Crystal record: Mn6Ni16As7 (Fm-3m)

The starting structure is Materials Project mp-21628.

Method
VASP relaxed the atoms and the lattice in PBE, with PBE PAW potentials (Mn_pv, Ni_pv, As), a 520 eV cutoff, Gaussian smearing of 0.1 eV and 4×4×4 k-points along the computed cell's own vectors. The spins are collinear and spin–orbit coupling is left out, so no moment has an orbital part. An atom's moment is the part within a sphere round it, so the atoms' moments needn't add up to the cell's. In a test, such moments on V to Ni lay typically 0.2 to 0.4 μB from measured ordered moments. In a test, a search of spin orders like the one below ended with antiparallel spins for three in four known antiferromagnets, and with parallel ones for seven in eight ferromagnets.

Computing times, on virtual CPUs of a shared Intel Xeon server
Method | k-points | Work | Runs | Total CPU time
PBE (VASP) | 4×4×4 | 1 cell of 29 atoms, relaxed | 4 | 4 h
A total includes any relaxation, mostly from another method's geometry, and further runs for band edges, spin states, other properties or references, whose cells and meshes can differ.

The PBE formation energy is against the pure elements, each relaxed by the same method, and has no fitted corrections. In a test on known compounds, such values lay typically 0.05 eV per atom from measured enthalpies, and over 0.18 in one case of ten. It doesn't show whether the crystal is stable against other compounds.

Structure
The crystal is cubic, Fm-3m (No. 225), with a = 11.325 Å. These and the sites are of the conventional cell, and the computed one has 29 atoms.

Element | Site | Position | Spin moment in PBE (μB)
Mn | 24e | 0, 0, 0.1878 | 3.68
Ni | 32f | 0.1178, 0.1178, 0.3822 | 0.11
Ni | 32f | 0.1640, 0.1640, 0.1640 | 0.21
As | 24d | 0, 1/4, 1/4 | −0.02
As | 4b | 0, 0, 1/2 | 0.01

Results
Property | Method and value
Net spin moment of the 29-atom cell | PBE gives 24.85 μB
Formation energy | PBE gives −0.206 eV/atom
Volume | PBE gives 12.52 Å³ per atom

In PBE the state given has parallel spins, and no gap or one of under 0.1 eV. Its spins started with sizes of 4 μB on Mn and 1.5 μB on Ni. The crystal was first relaxed from a start with parallel spins, and two other patterns of signs were then tried at that geometry. The first state is the one given. The nearest other had antiparallel spins that don't cancel, with a net moment of 16.32 μB for this cell, and lay 25 meV per atom of Mn above it. An order that wasn't tried may lie lower. The relaxation kept the symmetry of the atoms and their starting spins. Any distortions of under 0.02 Å were then averaged out.

Experiment
The measured lattice constant a is 11.4 Å (Lambert-Andron et al., 1984), while PBE gives 11.325 Å.